Relaxed structures: Ir2RhAl8

Films of Ir2RhAl8 with (001) faces were cut to different thicknesses. Each has the bulk's composition, and bare surfaces. Indices refer to the conventional cell of the ordered crystal (Immm). The in-plane lattice was held at the bulk's, and all atoms relaxed.

Ir2RhAl8 (Immm), relaxed in PBEsol:
{"group": "Immm", "cell": {"a": 3.968, "b": 7.212, "c": 11.423}, "sites": [["Al", "4h", 0, 0.1894, 0.5], ["Al", "4j", 0, 0.5, 0.3528], ["Al", "8l", 0, 0.2758, 0.1604], ["Ir", "4i", 0, 0, 0.3086], ["Rh", "2a", 0, 0, 0]]}

The (001) surface of Ir2RhAl8 (Immm), 5.7 Å film, relaxed in r2SCAN:
11
Lattice="3.9718 0 0 0 7.1905 0 0 0 17.3714" pbc="T T F"
Ir 0 0 6.676
Al 1.986 1.519 6.778
Al 1.986 5.672 6.778
Al 0 3.595 7.026
Al 0 1.39 8.686
Rh 1.986 3.595 8.686
Al 0 5.801 8.686
Al 0 3.595 10.345
Al 1.986 1.519 10.593
Al 1.986 5.672 10.593
Ir 0 0 10.695

The (001) surface of Ir2RhAl8 (Immm), 5.7 Å film, relaxed in PBEsol:
11
Lattice="3.9679 0 0 0 7.2118 0 0 0 17.3714" pbc="T T F"
Ir 0 0 6.681
Al 1.984 1.522 6.777
Al 1.984 5.69 6.777
Al 0 3.606 7.02
Al 0 1.394 8.686
Rh 1.984 3.606 8.686
Al 0 5.818 8.686
Al 0 3.606 10.351
Al 1.984 1.522 10.594
Al 1.984 5.69 10.594
Ir 0 0 10.69

The (001) surface of Ir2RhAl8 (Immm), 11.4 Å film, relaxed in r2SCAN:
22
Lattice="3.9718 0 0 0 7.1905 0 0 0 23.0801" pbc="T T F"
Ir 0 0 6.734
Al 1.986 1.512 6.8
Al 1.986 5.678 6.8
Al 0 3.595 6.997
Al 0 1.381 8.711
Rh 1.986 3.595 8.695
Al 0 5.809 8.711
Al 0 3.595 10.332
Al 1.986 1.591 10.532
Al 1.986 5.599 10.532
Ir 0 0 10.927
Ir 1.986 3.595 12.153
Al 0 2.004 12.548
Al 0 5.187 12.548
Al 1.986 0 12.748
Rh 0 0 14.385
Al 1.986 2.214 14.369
Al 1.986 4.977 14.369
Al 1.986 0 16.083
Al 0 2.083 16.28
Ir 1.986 3.595 16.346
Al 0 5.107 16.28

The (001) surface of Ir2RhAl8 (Immm), 11.4 Å film, relaxed in PBEsol:
22
Lattice="3.9679 0 0 0 7.2118 0 0 0 23.0801" pbc="T T F"
Ir 0 0 6.745
Al 1.984 1.511 6.802
Al 1.984 5.7 6.802
Al 0 3.606 6.993
Al 0 1.38 8.721
Rh 1.984 3.606 8.717
Al 0 5.832 8.721
Al 0 3.606 10.331
Al 1.984 1.592 10.528
Al 1.984 5.619 10.528
Ir 0 0 10.941
Ir 1.984 3.606 12.139
Al 0 2.014 12.552
Al 0 5.198 12.552
Al 1.984 0 12.749
Rh 0 0 14.363
Al 1.984 2.226 14.359
Al 1.984 4.986 14.359
Al 1.984 0 16.087
Al 0 2.094 16.278
Ir 1.984 3.606 16.335
Al 0 5.117 16.278

The (001) surface of Ir2RhAl8 (Immm), 17.1 Å film, relaxed in r2SCAN:
33
Lattice="3.9718 0 0 0 7.1905 0 0 0 28.7887" pbc="T T F"
Ir 0 0 6.728
Al 1.986 1.506 6.794
Al 1.986 5.684 6.794
Al 0 3.595 7.001
Rh 1.986 3.595 8.628
Al 0 1.38 8.714
Al 0 5.81 8.714
Al 0 3.595 10.345
Al 1.986 1.612 10.537
Al 1.986 5.579 10.537
Ir 0 0 10.924
Ir 1.986 3.595 12.216
Al 0 2.004 12.562
Al 0 5.187 12.562
Al 1.986 0 12.729
Rh 0 0 14.394
Al 1.986 2.237 14.394
Al 1.986 4.954 14.394
Al 1.986 0 16.06
Al 0 2.004 16.227
Al 0 5.187 16.227
Ir 1.986 3.595 16.573
Ir 0 0 17.864
Al 1.986 1.612 18.251
Al 1.986 5.579 18.251
Al 0 3.595 18.444
Al 0 1.38 20.075
Al 0 5.81 20.075
Rh 1.986 3.595 20.161
Al 0 3.595 21.788
Al 1.986 1.506 21.995
Al 1.986 5.684 21.995
Ir 0 0 22.061

The (001) surface of Ir2RhAl8 (Immm), 17.1 Å film, relaxed in PBEsol:
33
Lattice="3.9679 0 0 0 7.2118 0 0 0 28.7887" pbc="T T F"
Ir 0 0 6.758
Al 1.984 1.508 6.817
Al 1.984 5.704 6.817
Al 0 3.606 7.021
Al 0 1.378 8.742
Rh 1.984 3.606 8.668
Al 0 5.834 8.742
Al 0 3.606 10.355
Al 1.984 1.611 10.548
Al 1.984 5.601 10.548
Ir 0 0 10.954
Ir 1.984 3.606 12.213
Al 0 2.015 12.577
Al 0 5.197 12.577
Al 1.984 0 12.742
Rh 0 0 14.394
Al 1.984 2.255 14.394
Al 1.984 4.957 14.394
Al 1.984 0 16.047
Al 0 2.015 16.212
Al 0 5.197 16.212
Ir 1.984 3.606 16.576
Ir 0 0 17.835
Al 1.984 1.611 18.241
Al 1.984 5.601 18.241
Al 0 3.606 18.434
Al 0 1.378 20.047
Al 0 5.834 20.047
Rh 1.984 3.606 20.121
Al 0 3.606 21.767
Ir 0 0 22.031
Al 1.984 1.508 21.971
Al 1.984 5.704 21.971
